Relaxed structures: MgCu5

One point defect at a time was put into MgCu5: Cu vacancy (next to 10 Cu and 2 Mg); H interstitial; N interstitial. The perfect cell has 24 atoms. Its lattice was held, and the atoms relaxed.

A neutral Cu vacancy (next to 10 Cu and 2 Mg) in MgCu5 (R32), 24-atom cell, relaxed in r2SCAN:
23
Lattice="-4.5045 2.6007 -4.2289 4.5045 2.6007 -4.2289 0 -5.2014 -4.2289" pbc="T T T"
Cu -0.654 1.341 -10.612
Cu -0.084 -0.004 -8.537
Cu -2.259 -1.268 -8.416
Cu 2.248 -1.345 -8.394
Cu -0.018 2.586 -8.435
Mg 2.172 1.204 -8.265
Cu 1.508 -2.726 -6.366
Cu -0.676 1.242 -6.393
Cu -2.937 2.595 -6.373
Cu -0.792 3.894 -6.365
Cu -0.792 -3.894 -6.321
Cu -2.937 -2.595 -6.313
Cu -0.676 -1.242 -6.294
Cu -2.966 0 -6.343
Cu 1.508 2.726 -6.321
Mg 2.172 -1.204 -4.422
Cu -0.018 -2.586 -4.252
Cu -2.259 1.268 -4.271
Cu 2.248 1.345 -4.292
Mg -4.468 2.601 -4.229
Mg -0.042 2.601 -4.229
Cu -0.084 0.004 -4.15
Cu -0.654 -1.341 -2.074

A neutral Cu vacancy (next to 10 Cu and 2 Mg) in MgCu5 (R32), 24-atom cell, relaxed in PBEsol:
23
Lattice="-4.4879 2.5911 -4.2136 4.4879 2.5911 -4.2136 0 -5.1822 -4.2136" pbc="T T T"
Cu -0.65 1.335 -10.573
Cu -0.086 -0.004 -8.503
Cu -2.251 -1.262 -8.387
Cu 2.24 -1.34 -8.364
Cu -0.017 2.577 -8.405
Mg 2.161 1.194 -8.226
Cu -0.673 1.239 -6.369
Cu -2.926 2.583 -6.351
Cu -0.788 -3.88 -6.299
Cu 1.501 -2.716 -6.345
Cu -2.926 -2.583 -6.289
Cu -0.673 -1.239 -6.271
Cu -2.952 0 -6.32
Cu 1.501 2.716 -6.296
Cu -0.788 3.88 -6.342
Mg 2.161 -1.194 -4.415
Cu -2.251 1.262 -4.253
Cu 2.24 1.34 -4.277
Cu -0.017 -2.577 -4.235
Mg -4.451 2.591 -4.214
Mg -0.042 2.591 -4.214
Cu -0.086 0.004 -4.138
Cu -0.65 -1.335 -2.067

A neutral H interstitial in MgCu5 (R32), 24-atom cell, relaxed in r2SCAN:
25
Lattice="-4.5045 2.6007 -4.2289 4.5045 2.6007 -4.2289 0 -5.2014 -4.2289" pbc="T T T"
Cu 1.527 -0.058 -10.576
Cu -0.78 -1.216 -10.521
Cu 0.007 -0.008 -8.489
Mg 2.251 1.288 -8.459
Cu -2.258 -1.317 -8.41
Cu 2.25 -1.318 -8.419
Cu 0.017 2.588 -8.428
H -1.407 2.733 -7.319
Cu 1.495 -2.635 -6.355
Cu -0.739 -1.268 -6.349
Cu 3.768 -1.25 -6.349
Cu -3.061 -0.016 -6.343
Cu 1.448 0 -6.349
Cu -0.736 1.227 -6.342
Cu 1.548 2.629 -6.336
Cu -0.015 -2.607 -4.275
Mg 2.225 -1.353 -4.265
Cu -2.265 1.284 -4.268
Cu 2.248 1.296 -4.292
Mg 0.003 -5.196 -4.236
Cu -0.012 -0.005 -4.204
Mg -0.007 2.588 -4.237
Cu -0.712 -1.338 -2.125
Cu 1.501 0.041 -2.114
Cu -0.792 1.298 -2.122

A neutral H interstitial in MgCu5 (R32), 24-atom cell, relaxed in PBEsol:
25
Lattice="-4.4879 2.5911 -4.2136 4.4879 2.5911 -4.2136 0 -5.1822 -4.2136" pbc="T T T"
Cu -0.775 -1.208 -10.48
Cu 1.522 -0.054 -10.537
Cu 0.008 -0.006 -8.454
Cu -2.251 -1.313 -8.382
Cu 2.24 -1.313 -8.392
Mg 2.244 1.284 -8.429
Cu 0.015 2.579 -8.401
H -1.395 2.721 -7.278
Cu 1.489 -2.627 -6.335
Cu -0.735 -1.265 -6.326
Cu 3.754 -1.245 -6.327
Cu -3.047 -0.015 -6.321
Cu 1.444 0 -6.327
Cu -0.735 1.226 -6.321
Cu 1.538 2.62 -6.315
Cu -0.015 -2.599 -4.259
Mg 2.216 -1.35 -4.253
Cu -2.256 1.28 -4.252
Cu 2.239 1.289 -4.276
Cu -0.01 -0.006 -4.19
Mg -0.008 2.579 -4.223
Cu -0.712 -1.333 -2.118
Cu 1.497 0.038 -2.107
Cu -0.789 1.292 -2.114
Mg 0.001 0.003 -0.006

A neutral N interstitial in MgCu5 (R32), 24-atom cell, relaxed in r2SCAN:
25
Lattice="-4.5045 2.6007 -4.2289 4.5045 2.6007 -4.2289 0 -5.2014 -4.2289" pbc="T T T"
Cu -0.753 -1.155 -10.452
Mg 4.489 -2.599 -8.452
Cu 0.022 -0.016 -8.48
Cu 0.095 2.578 -8.484
Cu -2.266 -1.306 -8.374
Cu 2.232 -1.302 -8.434
N -1.443 2.672 -7.343
Cu 1.512 -2.61 -6.355
Cu 3.768 -1.24 -6.371
Cu 1.454 -0.012 -6.379
Cu -0.818 -3.902 -6.341
Cu -2.964 -2.627 -6.347
Cu -0.703 -1.304 -6.336
Cu -3.056 -0.027 -6.329
Cu -0.728 1.172 -6.316
Cu 1.557 2.628 -6.329
Cu 2.214 1.327 -4.355
Cu 0.001 -2.629 -4.268
Mg 2.216 -1.355 -4.279
Cu -2.271 1.29 -4.251
Mg -2.214 -1.315 -4.235
Cu -0.031 -0.001 -4.22
Mg -0.012 2.585 -4.211
Cu -0.705 -1.337 -2.144
Cu 1.404 0.071 -2.097

A neutral N interstitial in MgCu5 (R32), 24-atom cell, relaxed in PBEsol:
25
Lattice="-4.4879 2.5911 -4.2136 4.4879 2.5911 -4.2136 0 -5.1822 -4.2136" pbc="T T T"
Cu -0.747 -1.142 -10.414
Cu 0.092 2.569 -8.453
Mg 4.471 -2.591 -8.42
Cu 2.224 -1.298 -8.405
Cu 0.023 -0.013 -8.443
Cu -2.26 -1.302 -8.348
N -1.432 2.668 -7.306
Cu 1.452 -0.013 -6.354
Cu -2.951 -2.615 -6.323
Cu 1.504 -2.605 -6.335
Cu -0.703 -1.302 -6.314
Cu 3.756 -1.232 -6.347
Cu -3.043 -0.023 -6.309
Cu -0.725 1.166 -6.297
Cu 1.547 2.618 -6.308
Cu -0.001 -2.619 -4.253
Mg 2.209 -1.353 -4.267
Cu 2.205 1.319 -4.334
Mg -2.208 -1.309 -4.219
Cu -0.028 -0.003 -4.204
Cu -2.261 1.285 -4.236
Mg -0.015 2.576 -4.202
Cu -0.707 -1.331 -2.133
Cu 1.402 0.064 -2.091
Cu -0.814 1.293 -2.106
